Relaxed structures: Te2GeO6

In Te2GeO6, one O atom in 24 (site 2 of 3) was replaced by P or Cl. All runs used one cell of 36 atoms, in which the atoms and the lattice relaxed.

P substituting for O (site 2 of 3) in Te2GeO6 (P21/c), 1 in 24, spin-polarized, relaxed in PBEsol:
36
Lattice="5.2976 6.9068 0.0162 -5.3161 6.9205 -0.0942 -5.043 -0.0344 7.4271" pbc="T T T"
O 1.106 2.344 0.027
Ge -2.658 3.471 -0.048
O 1.097 9.277 -0.013
Ge -2.593 10.274 -0.026
O -0.917 11.308 0.007
O -1.63 1.946 0.483
O -1.611 8.775 0.579
Te -0.09 2.348 1.517
Te -0.043 9.242 1.546
O -2.876 4.002 1.754
O -4.98 7.446 1.811
O -2.854 10.809 1.828
O 0.411 7.424 1.939
Te -2.455 5.83 2.119
Te 2.852 5.733 2.226
O -6.15 5.351 3.031
O -0.901 5.386 3.107
Ge -5.237 6.942 3.596
O -6.86 7.934 3.557
O -3.626 5.893 3.66
Ge 0.106 6.883 3.737
O -1.478 7.953 3.662
O 1.693 5.808 3.774
O -4.234 8.454 4.207
O 1.087 8.395 4.36
Te -7.927 7.935 5.175
Te -2.656 8.055 5.19
O -5.638 6.418 5.357
O -0.168 6.3 5.535
O -2.227 9.88 5.555
O -2.064 2.794 5.673
Te -5.166 4.564 5.651
Te -4.929 11.424 5.817
P -3.217 5.387 6.837
O -3.378 11.885 6.807
O -6.118 4.478 7.336

Cl substituting for O (site 2 of 3) in Te2GeO6 (P21/c), 1 in 24, spin-polarized, relaxed in PBEsol:
36
Lattice="5.3575 6.9915 -0.067 -5.2515 6.9156 -0.154 -5.0615 -0.1477 7.4578" pbc="T T T"
O -0.882 11.365 -0.155
Ge -2.453 10.284 -0.095
Ge 2.712 10.415 -0.096
O 1.199 2.396 0.043
O 1.207 9.289 -0.032
O -1.478 8.799 0.528
O -1.56 1.966 0.551
Te -0.008 2.424 1.522
Te 0.076 9.251 1.514
O -2.864 4.038 1.735
O -2.695 10.902 1.677
O -4.858 7.518 1.778
O 0.508 7.436 1.893
Te -2.366 5.857 2.037
Te 2.923 5.848 2.095
O -6.045 5.389 2.924
O -0.805 5.378 3.01
Ge -5.144 6.979 3.547
O -6.795 7.931 3.514
O -3.508 5.97 3.587
O -1.408 7.911 3.624
O 1.806 5.847 3.679
Ge 0.189 6.867 3.68
O -4.164 8.453 4.223
O 1.134 8.401 4.32
Te -7.854 7.881 5.132
Te -2.603 7.87 5.144
O -5.522 6.406 5.309
Te -5.694 4.47 5.36
O -0.104 6.263 5.464
O -2.128 9.68 5.562
O -2.048 2.745 5.716
Te -4.91 11.355 5.687
O -3.36 11.762 6.681
Cl -3.338 5.206 6.839
O -6.181 4.368 7.242
